Relaxed structures: Ag3AsS4

In Ag3AsS4, one As atom in 4 was replaced by Cu, Zn or Ga. All runs used one cell of 32 atoms, in which the atoms and the lattice relaxed.

Ag3AsS4 (Pmn21), relaxed in r2SCAN+D3(BJ):
{"group": "Pmn2_1", "cell": {"a": 7.678, "b": 7.053, "c": 6.434}, "sites": [["Ag", "2a", 0, 0.162, 0.0344], ["Ag", "4b", 0.2105, 0.2916, 0.4438], ["As", "2a", 0, 0.8026, 0.4661], ["S", "2a", 0, 0.0782, 0.6231], ["S", "2a", 0, 0.8144, 0.1272], ["S", "4b", 0.2293, 0.6407, 0.5663]]}

Cu substituting for As in Ag3AsS4 (Pmn21), 1 in 4, relaxed in r2SCAN:
32
Lattice="0 -6.8034 6.6394 0 6.8643 6.7035 -7.8215 -0.0305 -6.6714" pbc="T T T"
S -3.922 0.84 -0.662
S -5.746 -2.224 -0.585
As -3.919 -1.212 0.139
Ag -5.802 -4.628 0.301
Ag -5.888 2.135 0.328
S -3.882 -1.242 2.346
S -3.939 5.592 2.378
S 0 -0.727 2.607
S -6.012 -4.611 2.733
S -1.809 2.223 2.765
S -6.015 2.284 2.834
Ag -3.951 -5.771 3.431
Ag -3.871 1.063 3.463
Ag -5.824 -2.303 3.554
Ag -1.768 -2.117 3.57
Cu 0 1.243 3.59
Ag -1.998 4.531 3.586
Ag -6.053 4.716 3.602
S 0 -5.542 5.719
S 0 1.315 5.765
S -3.9 0.871 6.009
S -5.685 -2.257 6.069
S -2.075 -2.194 6.086
S -2.136 4.577 6.101
As -3.903 -1.181 6.81
Ag 0 -0.86 6.936
Ag 0 5.805 6.872
Ag -2.019 -4.597 6.972
Ag -1.933 2.165 7
S 0 -0.817 9.483
S -1.806 2.314 9.505
As 0 1.247 10.234

Cu substituting for As in Ag3AsS4 (Pmn21), 1 in 4, relaxed in PBEsol:
32
Lattice="0 -6.7451 6.5386 0 6.7848 6.5804 -7.7258 -0.0198 -6.5595" pbc="T T T"
S -3.874 0.889 -0.659
S -5.712 -2.204 -0.584
As -3.864 -1.185 0.146
Ag -5.732 -4.551 0.273
Ag -5.822 2.126 0.301
S -3.821 -1.219 2.378
S -3.904 5.546 2.399
S 0 -0.771 2.604
S -5.912 -4.547 2.683
S -1.814 2.218 2.704
S -5.907 2.248 2.761
Ag -3.901 -5.714 3.395
Ag -3.825 1.05 3.416
Ag -5.756 -2.265 3.504
Ag -1.774 -2.145 3.503
Cu 0 1.243 3.483
Ag -1.97 4.5 3.525
Ag -5.952 4.62 3.524
S 0 -5.528 5.696
S 0 1.275 5.66
S -3.852 0.909 5.9
S -5.662 -2.262 5.967
S -2.014 -2.184 5.976
S -2.064 4.503 5.988
As -3.862 -1.165 6.706
Ag -1.994 -4.531 6.833
Ag 0 -0.867 6.809
Ag 0 5.715 6.775
Ag -1.903 2.146 6.86
S 0 -0.894 9.293
S -1.819 2.268 9.32
As 0 1.19 10.062

Cu substituting for As in Ag3AsS4 (Pmn21), 1 in 4, relaxed in r2SCAN+D3(BJ):
32
Lattice="0 -6.7463 6.6179 0 6.8108 6.6859 -7.7417 -0.0323 -6.6519" pbc="T T T"
Ag -6.023 -2.116 -3.07
S -3.89 0.833 -0.682
S -5.701 -2.22 -0.583
As -3.879 -1.206 0.133
Ag -5.726 -4.607 0.303
Ag -5.822 2.114 0.349
S -3.826 -1.242 2.333
S -3.916 5.537 2.367
S 0 -0.693 2.565
S -5.951 -4.563 2.717
S -1.791 2.216 2.751
S -5.943 2.284 2.83
Ag -3.91 -5.736 3.41
Ag -3.832 1.043 3.444
Ag -5.754 -2.271 3.549
Ag -1.719 -2.084 3.582
Cu 0 1.244 3.599
Ag -1.988 4.507 3.583
S 0 -5.481 5.7
S 0 1.3 5.76
S -5.635 -2.25 6.043
S -3.852 0.866 5.97
S -2.041 -2.187 6.069
S -2.106 4.528 6.077
As -3.862 -1.174 6.785
Ag 0 5.76 6.829
Ag 0 -0.862 6.934
Ag -2.016 -4.575 6.955
Ag -1.92 2.146 7.001
S 0 -0.81 9.458
S -1.799 2.316 9.482
As 0 1.247 10.205

Zn substituting for As in Ag3AsS4 (Pmn21), 1 in 4, relaxed in r2SCAN:
32
Lattice="0 -6.8723 6.6204 0 6.9425 6.6935 -7.8192 -0.0351 -6.6569" pbc="T T T"
S -3.936 0.821 -0.676
S -5.747 -2.254 -0.559
As -3.916 -1.233 0.142
Ag -5.78 -4.703 0.252
Ag -5.843 2.16 0.33
S -3.874 -1.222 2.351
S -3.945 5.685 2.387
S -5.945 -4.566 2.69
S 0 -0.858 2.671
S -1.875 2.341 2.726
S -6.013 2.289 2.841
Ag -3.967 -5.825 3.41
Ag -3.852 1.082 3.446
Ag -5.854 -2.264 3.545
Zn 0 1.268 3.518
Ag -1.847 -2.176 3.578
Ag -1.965 4.643 3.581
Ag -5.972 4.731 3.614
S 0 -5.641 5.722
S 0 1.373 5.795
S -3.884 0.857 5.981
S -5.676 -2.284 6.062
S -2.072 -2.219 6.097
S -2.143 4.623 6.099
As -3.903 -1.198 6.799
Ag -2.04 -4.668 6.909
Ag 0 -0.841 6.873
Ag 0 5.839 6.914
Ag -1.977 2.195 6.987
S 0 -0.804 9.441
S -1.807 2.324 9.498
As 0 1.262 10.217

Zn substituting for As in Ag3AsS4 (Pmn21), 1 in 4, relaxed in PBEsol:
32
Lattice="0 -6.7796 6.538 0 6.8376 6.5985 -7.7261 -0.029 -6.5683" pbc="T T T"
S -3.894 0.886 -0.667
S -5.707 -2.23 -0.573
As -3.866 -1.192 0.148
Ag -5.726 -4.611 0.235
Ag -5.798 2.171 0.311
S -3.822 -1.195 2.377
S -3.904 5.614 2.408
S -5.866 -4.506 2.646
S 0 -0.893 2.627
S -1.861 2.303 2.677
S -5.901 2.256 2.776
Ag -3.918 -5.742 3.401
Ag -3.808 1.066 3.432
Ag -5.77 -2.234 3.5
Ag -1.842 -2.174 3.528
Zn 0 1.227 3.467
Ag -1.956 4.575 3.531
Ag -5.884 4.634 3.558
S 0 -5.58 5.695
S 0 1.297 5.735
S -3.832 0.915 5.901
S -5.651 -2.262 5.965
S -2.019 -2.201 5.995
S -2.075 4.546 5.995
As -3.86 -1.163 6.716
Ag -2 -4.582 6.803
Ag 0 -0.89 6.801
Ag 0 5.742 6.807
Ag -1.928 2.2 6.88
S 0 -0.875 9.296
S -1.825 2.285 9.344
As 0 1.218 10.071

Zn substituting for As in Ag3AsS4 (Pmn21), 1 in 4, relaxed in r2SCAN+D3(BJ):
32
Lattice="0 -6.8255 6.5876 0 6.9053 6.6708 -7.734 -0.0399 -6.6292" pbc="T T T"
S -3.895 0.807 -0.699
S -5.706 -2.248 -0.549
As -3.873 -1.235 0.137
Ag -5.701 -4.684 0.24
Ag -5.757 2.12 0.361
S -3.821 -1.22 2.339
S -3.913 5.646 2.38
S 0 -0.828 2.64
S -5.876 -4.517 2.662
S -1.858 2.349 2.704
S -5.939 2.299 2.843
Ag -3.925 -5.799 3.373
Ag -3.809 1.067 3.415
Ag -5.791 -2.234 3.54
Zn 0 1.28 3.503
Ag -1.811 -2.145 3.587
Ag -1.943 4.632 3.581
Ag -5.923 4.72 3.628
S 0 -5.616 5.702
S 0 1.405 5.766
S -3.839 0.846 5.93
S -5.619 -2.294 6.033
S -2.028 -2.208 6.08
S -2.115 4.571 6.075
As -3.861 -1.195 6.766
Ag 0 -0.8 6.842
Ag -2.033 -4.644 6.869
Ag 0 5.779 6.876
Ag -1.977 2.16 6.99
S 0 -0.785 9.388
S -1.795 2.339 9.472
As 0 1.267 10.183

Ga substituting for As in Ag3AsS4 (Pmn21), 1 in 4, relaxed in r2SCAN:
32
Lattice="0 -6.9387 6.649 0 6.9509 6.6617 -7.7943 -0.0061 -6.6554" pbc="T T T"
S -3.907 0.794 -0.668
S -5.709 -2.299 -0.55
As -3.896 -1.256 0.158
Ag -5.764 -4.747 0.29
Ag -5.787 2.179 0.304
S -3.883 -1.263 2.358
S -3.912 5.682 2.365
S -5.939 -4.6 2.748
S 0 -0.835 2.685
S -5.987 2.311 2.822
S -1.855 2.345 2.755
Ag -3.937 -5.906 3.444
Ag -3.858 1.039 3.451
Ga 0 1.277 3.514
Ag -5.91 -2.25 3.565
Ag -1.858 -2.183 3.593
Ag -1.885 4.694 3.572
Ag -5.937 4.762 3.599
S 0 -5.681 5.725
S 0 1.339 5.778
S -3.887 0.8 5.987
S -5.676 -2.329 6.085
S -2.085 -2.293 6.106
S -2.118 4.616 6.091
As -3.898 -1.25 6.814
Ag 0 -0.932 6.799
Ag -2.03 -4.741 6.945
Ag 0 5.89 6.866
Ag -2.007 2.185 6.959
S 0 -0.794 9.383
S -1.807 2.317 9.477
As 0 1.26 10.187

Ga substituting for As in Ag3AsS4 (Pmn21), 1 in 4, relaxed in PBEsol:
32
Lattice="0 -6.8514 6.564 0 6.8513 6.5637 -7.7026 0.0001 -6.5639" pbc="T T T"
S -3.87 0.858 -0.666
S -5.67 -2.277 -0.558
As -3.849 -1.211 0.162
Ag -5.706 -4.658 0.27
Ag -5.742 2.191 0.292
S -3.833 -1.235 2.382
S -3.869 5.616 2.382
S 0 -0.881 2.632
S -5.853 -4.54 2.699
S -1.85 2.311 2.699
S -5.879 2.28 2.761
Ag -3.889 -5.827 3.425
Ag -3.814 1.024 3.425
Ag -5.821 -2.227 3.52
Ag -1.849 -2.185 3.542
Ga 0 1.231 3.461
Ag -1.882 4.624 3.52
Ag -5.853 4.666 3.542
S 0 -5.624 5.703
S 0 1.271 5.728
S -3.833 0.858 5.898
S -5.646 -2.308 5.986
S -2.033 -2.277 6.005
S -2.057 4.543 5.986
As -3.854 -1.211 6.726
Ag 0 -0.972 6.726
Ag -1.997 -4.658 6.834
Ag 0 5.793 6.751
Ag -1.961 2.191 6.856
S 0 -0.863 9.238
S -1.823 2.279 9.325
As 0 1.215 10.041

Ga substituting for As in Ag3AsS4 (Pmn21), 1 in 4, relaxed in r2SCAN+D3(BJ):
32
Lattice="0 -6.9081 6.6071 0 6.92 6.6194 -7.7101 -0.006 -6.6133" pbc="T T T"
S -3.869 0.773 -0.688
S -5.661 -2.31 -0.538
As -3.854 -1.262 0.157
Ag -5.678 -4.742 0.291
Ag -5.704 2.155 0.324
S -3.84 -1.269 2.351
S -3.87 5.645 2.357
S 0 -0.809 2.646
S -5.866 -4.557 2.733
S -1.844 2.357 2.739
S -5.912 2.326 2.814
Ag -3.89 -5.89 3.4
Ag -3.82 1.024 3.406
Ga 0 1.286 3.49
Ag -5.869 -2.222 3.555
Ag -1.822 -2.155 3.588
Ag -1.841 4.692 3.561
Ag -5.888 4.759 3.594
S 0 -5.655 5.7
S 0 1.349 5.746
S -3.841 0.779 5.926
S -5.624 -2.345 6.05
S -2.049 -2.304 6.075
S -2.086 4.569 6.056
Ag 0 -0.925 6.731
As -3.856 -1.256 6.77
Ag 0 5.854 6.797
Ag -2.032 -4.736 6.905
Ag -2.006 2.161 6.937
S 0 -0.769 9.298
S -1.798 2.332 9.428
As 0 1.268 10.126
